Relaxed structures: Ca2MnS3

Hydrostatic pressure was applied to Ca2MnS3. The atoms and the lattice relaxed at each pressure.

Ca2MnS3 (C2/m), at 2 GPa, spin-polarized, relaxed in PBEsol (Quantum ESPRESSO):
{"group": "C2/m", "cell": {"a": 6.649, "b": 3.821, "c": 9.267, "beta": 90.13}, "sites": [["Ca", "4i", 0.1676, 0.5, 0.6777], ["Mn", "2a", 0, 0, 0], ["S", "2c", 0, 0, 0.5], ["S", "4i", 0.1646, 0.5, 0.1439]]}

Ca2MnS3 (C2/m), at 4 GPa, spin-polarized, relaxed in PBEsol (Quantum ESPRESSO):
{"group": "C2/m", "cell": {"a": 6.597, "b": 3.79, "c": 9.184, "beta": 90.11}, "sites": [["Ca", "4i", 0.1676, 0.5, 0.6779], ["Mn", "2a", 0, 0, 0], ["S", "2c", 0, 0, 0.5], ["S", "4i", 0.1647, 0.5, 0.1436]]}

Ca2MnS3 (C2/m), at 6 GPa, spin-polarized, relaxed in PBEsol (Quantum ESPRESSO):
{"group": "C2/m", "cell": {"a": 6.55, "b": 3.762, "c": 9.108, "beta": 90.1}, "sites": [["Ca", "4i", 0.1676, 0.5, 0.6781], ["Mn", "2a", 0, 0, 0], ["S", "2c", 0, 0, 0.5], ["S", "4i", 0.1648, 0.5, 0.1434]]}
